Relaxed structures: AgNiSO4F

One point defect at a time was put into AgNiSO4F: O vacancy (site 2 of 4); F vacancy. The perfect cell has 32 atoms. Its lattice was held, and the atoms relaxed.

AgNiSO4F (P-1), spin-polarized, relaxed in r2SCAN+rVV10:
{"group": "P-1", "cell": {"a": 5.333, "b": 5.515, "c": 7.127, "alpha": 109.51, "beta": 101.39, "gamma": 104.94}, "sites": [["Ag", "2i", 0.3486, 0.6621, 0.1871], ["F", "2i", 0.0186, 0.8651, 0.2183], ["Ni", "1a", 0, 0, 0], ["Ni", "1b", 0, 0, 0.5], ["O", "2i", 0.1038, 0.6833, 0.8316], ["O", "2i", 0.2495, 0.3974, 0.566], ["O", "2i", 0.3231, 0.872, 0.6145], ["O", "2i", 0.4176, 0.236, 0.1219], ["S", "2i", 0.3115, 0.6788, 0.7199]]}

A neutral O vacancy (site 2 of 4) in AgNiSO4F (P-1), 32-atom cell, spin-polarized, relaxed in r2SCAN:
31
Lattice="4.0867 5.2858 0.0041 2.9516 -2.6494 -6.5369 -3.8481 2.7777 -6.3704" pbc="T T T"
F 3.289 4.195 -11.385
O 1.731 2.063 -10.187
Ni 2.438 3.877 -9.712
O 4.109 3.013 -8.881
O -1.412 3.279 -8.77
S -1.341 1.821 -8.29
S 4.139 1.681 -8.193
F 1.763 4.007 -7.912
Ag 0.789 -0.27 -7.803
Ag -0.298 5.144 -7.802
O 2.864 1.437 -7.47
O -0.099 1.771 -7.356
O 1.541 6.878 -7.354
O 5.261 1.662 -7.215
Ni 2.957 -2.632 -6.531
Ni 1.56 2.703 -6.475
O 3.402 3.548 -5.653
O -2.119 3.787 -5.658
O 1.706 -1.395 -5.424
O 0.287 3.973 -5.426
Ag 2.347 5.679 -5.351
Ag 3.545 0.364 -5.083
F 1.518 1.474 -4.986
S 4.53 3.603 -4.683
S -0.981 3.69 -4.705
O -0.949 2.347 -4.068
O 4.653 2.288 -3.978
O 4.243 4.67 -3.708
Ni 0.746 1.373 -3.199
O 1.416 3.279 -2.664
F -0.158 1.241 -1.487

A neutral O vacancy (site 2 of 4) in AgNiSO4F (P-1), 32-atom cell, spin-polarized, relaxed in PBEsol:
31
Lattice="4.0851 5.2626 -0.0235 2.9708 -2.6193 -6.5743 -3.7795 2.747 -6.3648" pbc="T T T"
F 3.388 4.186 -11.425
O 1.837 2.038 -10.218
Ni 2.513 3.856 -9.763
O 4.145 3.023 -8.893
O -1.352 3.303 -8.746
S -1.294 1.824 -8.302
S 4.164 1.675 -8.212
F 1.787 3.96 -7.979
Ag 0.782 -0.289 -7.843
Ag -0.209 5.134 -7.838
O 2.89 1.424 -7.474
O -0.006 1.733 -7.411
O 1.599 6.85 -7.356
O 5.308 1.641 -7.242
Ni 2.973 -2.596 -6.559
Ni 1.595 2.686 -6.508
O 3.423 3.578 -5.7
O -2.097 3.787 -5.664
O 1.75 -1.365 -5.459
O 0.332 3.945 -5.485
Ag 2.39 5.64 -5.439
Ag 3.565 0.373 -5.093
F 1.578 1.502 -4.977
S 4.57 3.603 -4.734
S -0.928 3.654 -4.735
O -0.903 2.286 -4.128
O 4.678 2.264 -4.05
O 4.304 4.657 -3.726
Ni 0.755 1.379 -3.209
O 1.412 3.252 -2.67
F -0.179 1.217 -1.508

A neutral O vacancy (site 2 of 4) in AgNiSO4F (P-1), 32-atom cell, spin-polarized, relaxed in r2SCAN+rVV10:
31
Lattice="3.9921 5.2677 -0.0129 2.7966 -2.5524 -6.3732 -3.8753 2.8787 -6.3965" pbc="T T T"
F 3.001 4.294 -11.332
O 1.465 2.248 -9.998
Ni 2.253 4.044 -9.604
O 3.945 3.132 -8.824
O -1.498 3.395 -8.829
S -1.411 1.943 -8.33
S 3.96 1.8 -8.139
F 1.685 4.189 -7.773
Ag -0.478 5.16 -7.657
Ag 0.594 -0.188 -7.541
O 2.675 1.554 -7.437
O -0.202 1.936 -7.356
O 1.367 6.967 -7.434
O 5.058 1.778 -7.13
Ni 1.433 2.796 -6.414
O -2.164 3.849 -5.656
O 3.22 3.56 -5.53
Ag 2.295 5.788 -5.46
O 0.223 4.041 -5.337
O 1.602 -1.328 -5.238
Ag 3.428 0.496 -5.094
F 1.303 1.451 -5.022
S -1.065 3.761 -4.653
S 4.325 3.643 -4.534
O -1.06 2.424 -4.005
O 4.454 2.337 -3.815
O 4.004 4.723 -3.587
Ni 0.663 1.409 -3.178
O 1.405 3.294 -2.761
F -0.129 1.338 -1.412
Ni 0.008 0.013 -0.002

A neutral O vacancy (site 2 of 4) in AgNiSO4F (P-1), 32-atom cell, spin-polarized, relaxed in HSE06 (doubtful):
31
Lattice="4.189 5.3319 0.0233 3.0759 -2.7351 -6.727 -3.7982 2.6657 -6.3781" pbc="T T T"
Ni -0.708 -0.057 -13.096
F 3.572 4.134 -11.48
O 1.975 1.918 -10.457
Ni 2.613 3.726 -9.871
O 4.25 2.911 -8.968
O -1.317 3.135 -8.748
S 4.309 1.59 -8.279
S -1.252 1.685 -8.281
Ag 0.98 -0.346 -8.062
F 1.824 3.811 -8.102
Ag -0.111 5.144 -8.023
O 3.057 1.347 -7.528
O 0.008 1.608 -7.392
O 5.456 1.58 -7.349
O 1.752 6.797 -7.309
Ni 1.67 2.615 -6.571
O 3.58 3.561 -5.787
O -2.062 3.711 -5.676
O 1.784 -1.466 -5.641
O 0.344 3.913 -5.545
Ag 2.431 5.6 -5.226
Ag 3.63 0.246 -5.094
F 1.722 1.533 -4.966
S 4.728 3.594 -4.858
S -0.89 3.631 -4.784
O 4.846 2.284 -4.16
O -0.819 2.302 -4.14
O 4.49 4.656 -3.87
Ni 0.837 1.351 -3.226
O 1.438 3.275 -2.56
F -0.167 1.133 -1.57

A neutral F vacancy in AgNiSO4F (P-1), 32-atom cell, spin-polarized, relaxed in r2SCAN:
31
Lattice="4.0867 5.2858 0.0041 2.9516 -2.6494 -6.5369 -3.8481 2.7777 -6.3704" pbc="T T T"
F 3.229 4.235 -11.39
O 1.752 2.117 -10.221
Ni 2.4 4.093 -9.674
O -1.073 0.739 -9.126
O 4.061 3.03 -8.866
O -1.368 3.139 -8.813
S 4.117 1.707 -8.19
S -1.306 1.796 -8.13
Ag 1.67 -0.647 -8.044
F 1.562 3.903 -7.944
Ag -0.365 5.15 -7.761
O 2.841 1.422 -7.46
O 1.472 6.878 -7.422
O 5.248 1.708 -7.219
O -0.205 1.765 -7.143
Ni 2.897 -2.554 -6.599
Ni 1.552 2.689 -6.444
O 3.335 3.647 -5.733
O -2.093 3.772 -5.684
O 1.643 -1.348 -5.487
O 0.306 3.977 -5.426
Ag 2.203 5.692 -5.19
Ag 3.533 0.276 -4.992
F 1.596 1.527 -4.893
S 4.459 3.649 -4.76
S -0.972 3.723 -4.705
O 4.534 2.33 -4.072
O -0.925 2.376 -4.046
O 4.195 4.72 -3.765
Ni 0.763 1.311 -3.184
O 1.401 3.264 -2.628

A neutral F vacancy in AgNiSO4F (P-1), 32-atom cell, spin-polarized, relaxed in PBEsol (doubtful):
31
Lattice="4.0851 5.2626 -0.0235 2.9708 -2.6193 -6.5743 -3.7795 2.747 -6.3648" pbc="T T T"
F 3.363 4.227 -11.387
O 1.852 2.124 -10.267
Ni 2.475 4.087 -9.704
O -1.062 0.766 -9.144
O 4.111 3.078 -8.839
O -1.367 3.17 -8.771
S 4.146 1.707 -8.224
Ag 1.791 -0.69 -8.099
S -1.296 1.802 -8.115
F 1.572 3.867 -8.017
Ag -0.321 5.106 -7.772
O 2.844 1.392 -7.527
O 1.472 6.83 -7.432
O 5.276 1.672 -7.237
O -0.19 1.759 -7.123
Ni 2.927 -2.559 -6.583
Ni 1.597 2.666 -6.505
O 3.364 3.654 -5.82
O -2.052 3.753 -5.691
O 1.695 -1.323 -5.574
O 0.373 3.954 -5.467
Ag 2.267 5.647 -5.239
F 1.682 1.525 -4.977
Ag 3.523 0.232 -4.884
S 4.502 3.642 -4.847
S -0.903 3.695 -4.728
O 4.585 2.307 -4.176
O -0.864 2.335 -4.067
O 4.255 4.712 -3.84
Ni 0.774 1.346 -3.237
O 1.415 3.27 -2.672

A neutral F vacancy in AgNiSO4F (P-1), 32-atom cell, spin-polarized, relaxed in r2SCAN+rVV10:
31
Lattice="3.9921 5.2677 -0.0129 2.7966 -2.5524 -6.3732 -3.8753 2.8787 -6.3965" pbc="T T T"
F 2.875 4.302 -11.371
O 1.469 2.275 -10
Ni 2.175 4.221 -9.59
O -1.127 0.857 -9.137
O 3.882 3.15 -8.837
O -1.414 3.263 -8.824
S 3.937 1.837 -8.146
S -1.37 1.918 -8.149
Ag 1.464 -0.497 -7.812
F 1.47 4.102 -7.794
Ag -0.553 5.197 -7.567
O 1.309 6.982 -7.475
O 2.656 1.556 -7.422
O -0.283 1.871 -7.141
O 5.042 1.854 -7.144
Ni 2.751 -2.442 -6.444
Ni 1.42 2.788 -6.368
O -2.153 3.817 -5.653
O 3.167 3.699 -5.617
O 1.553 -1.278 -5.293
O 0.223 4.036 -5.316
Ag 2.115 5.806 -5.284
Ag 3.46 0.439 -5.103
F 1.419 1.516 -4.896
S 4.263 3.699 -4.611
S -1.068 3.776 -4.627
O -1.04 2.432 -3.969
O 4.315 2.379 -3.922
O 3.98 4.771 -3.625
Ni 0.712 1.344 -3.124
O 1.39 3.281 -2.719

A neutral F vacancy in AgNiSO4F (P-1), 32-atom cell, spin-polarized, relaxed in HSE06 (doubtful):
31
Lattice="4.189 5.3319 0.0233 3.0759 -2.7351 -6.727 -3.7982 2.6657 -6.3781" pbc="T T T"
F 3.544 4.201 -11.461
O 2.014 1.984 -10.512
Ni 2.616 3.989 -9.799
O -1.011 0.599 -9.13
O 4.227 2.908 -8.974
O -1.316 2.986 -8.841
Ag 1.788 -0.738 -8.274
S 4.295 1.599 -8.286
S -1.232 1.66 -8.145
F 1.656 3.712 -8.138
Ag -0.166 5.12 -8.006
O 3.038 1.327 -7.542
O 5.446 1.609 -7.356
O 1.669 6.786 -7.397
O -0.114 1.659 -7.194
Ni 3.009 -2.656 -6.769
Ni 1.688 2.605 -6.555
O 3.502 3.628 -5.861
O 1.709 -1.413 -5.687
O -2.014 3.694 -5.72
O 0.389 3.917 -5.553
Ag 2.287 5.596 -5.073
Ag 3.62 0.123 -4.926
F 1.791 1.548 -4.931
S 4.642 3.64 -4.925
S -0.863 3.669 -4.799
O 4.734 2.338 -4.227
O -0.783 2.338 -4.122
O 4.399 4.72 -3.938
Ni 0.844 1.282 -3.289
O 1.437 3.24 -2.531
